Relaxed structures: AgZn

The crystal structure of AgZn was changed from CsCl type to Cmmm or CuPt type. The composition was held, and the atoms and the lattice relaxed within each structure's symmetry.

AgZn (P4/mmm), relaxed in PBE (VASP) (doubtful: the k-mesh, or the interpolation on it, may be too coarse):
{"group": "P4/mmm", "cell": {"a": 3.159, "c": 3.236}, "sites": [["Ag", "1a", 0, 0, 0], ["Zn", "1d", 0.5, 0.5, 0.5]]}

AgZn (R-3m), relaxed in PBE (VASP):
{"group": "R-3m", "cell": {"a": 2.896, "c": 13.552}, "sites": [["Ag", "3b", 0, 0, 0.5], ["Zn", "3a", 0, 0, 0]]}
